Relaxed structures: AuCu3

In AuCu3, one Au atom in 8 was replaced by Si, Cr or W. All runs used one cell of 32 atoms, in which the atoms and the lattice relaxed.

AuCu3 (Pm-3m), relaxed in PBEsol:
{"group": "Pm-3m", "cell": {"a": 3.715}, "sites": [["Au", "1a", 0, 0, 0], ["Cu", "3c", 0, 0.5, 0.5]]}

Si substituting for Au in AuCu3 (Pm-3m), 1 in 8, relaxed in PBEsol:
{"group": "Pm-3m", "cell": {"a": 7.401}, "sites": [["Au", "1b", 0.5, 0.5, 0.5], ["Au", "3c", 0, 0.5, 0.5], ["Au", "3d", 0, 0, 0.5], ["Cu", "12i", 0, 0.2443, 0.2443], ["Cu", "12j", 0.2494, 0.2494, 0.5], ["Si", "1a", 0, 0, 0]]}

Si substituting for Au in AuCu3 (Pm-3m), 1 in 8, relaxed in r2SCAN:
{"group": "Pm-3m", "cell": {"a": 7.441}, "sites": [["Au", "1b", 0.5, 0.5, 0.5], ["Au", "3c", 0, 0.5, 0.5], ["Au", "3d", 0, 0, 0.5], ["Cu", "12i", 0, 0.2437, 0.2437], ["Cu", "12j", 0.2494, 0.2494, 0.5], ["Si", "1a", 0, 0, 0]]}

Si substituting for Au in AuCu3 (Pm-3m), 1 in 8, relaxed in HSE06:
{"group": "Pm-3m", "cell": {"a": 7.519}, "sites": [["Au", "1b", 0.5, 0.5, 0.5], ["Au", "3c", 0, 0.5, 0.5], ["Au", "3d", 0, 0, 0.5], ["Cu", "12i", 0, 0.2444, 0.2444], ["Cu", "12j", 0.2495, 0.2495, 0.5], ["Si", "1a", 0, 0, 0]]}

Cr substituting for Au in AuCu3 (Pm-3m), 1 in 8, spin-polarized, relaxed in PBEsol:
{"group": "Pm-3m", "cell": {"a": 7.411}, "sites": [["Au", "1b", 0.5, 0.5, 0.5], ["Au", "3c", 0, 0.5, 0.5], ["Au", "3d", 0, 0, 0.5], ["Cr", "1a", 0, 0, 0], ["Cu", "12i", 0, 0.2465, 0.2465], ["Cu", "12j", 0.2497, 0.2497, 0.5]]}

Cr substituting for Au in AuCu3 (Pm-3m), 1 in 8, spin-polarized, relaxed in r2SCAN:
{"group": "Pm-3m", "cell": {"a": 7.458}, "sites": [["Au", "1b", 0.5, 0.5, 0.5], ["Au", "3c", 0, 0.5, 0.5], ["Au", "3d", 0, 0, 0.5], ["Cr", "1a", 0, 0, 0], ["Cu", "12i", 0, 0.2473, 0.2473], ["Cu", "12j", 0.2498, 0.2498, 0.5]]}

Cr substituting for Au in AuCu3 (Pm-3m), 1 in 8, spin-polarized, relaxed in HSE06:
{"group": "Pm-3m", "cell": {"a": 7.541}, "sites": [["Au", "1b", 0.5, 0.5, 0.5], ["Au", "3c", 0, 0.5, 0.5], ["Au", "3d", 0, 0, 0.5], ["Cr", "1a", 0, 0, 0], ["Cu", "12i", 0, 0.2489, 0.2489], ["Cu", "12j", 0.25, 0.25, 0.5]]}

W substituting for Au in AuCu3 (Pm-3m), 1 in 8, relaxed in PBEsol:
{"group": "Pm-3m", "cell": {"a": 7.423}, "sites": [["Au", "1b", 0.5, 0.5, 0.5], ["Au", "3c", 0, 0.5, 0.5], ["Au", "3d", 0, 0, 0.5], ["Cu", "12i", 0, 0.2471, 0.2471], ["Cu", "12j", 0.2499, 0.2499, 0.5], ["W", "1a", 0, 0, 0]]}

W substituting for Au in AuCu3 (Pm-3m), 1 in 8, relaxed in r2SCAN:
{"group": "Pm-3m", "cell": {"a": 7.463}, "sites": [["Au", "1b", 0.5, 0.5, 0.5], ["Au", "3c", 0, 0.5, 0.5], ["Au", "3d", 0, 0, 0.5], ["Cu", "12i", 0, 0.2468, 0.2468], ["Cu", "12j", 0.2498, 0.2498, 0.5], ["W", "1a", 0, 0, 0]]}

W substituting for Au in AuCu3 (Pm-3m), 1 in 8, relaxed in HSE06:
{"group": "Pm-3m", "cell": {"a": 7.531}, "sites": [["Au", "1b", 0.5, 0.5, 0.5], ["Au", "3c", 0, 0.5, 0.5], ["Au", "3d", 0, 0, 0.5], ["Cu", "12i", 0, 0.2467, 0.2467], ["Cu", "12j", 0.2495, 0.2495, 0.5], ["W", "1a", 0, 0, 0]]}
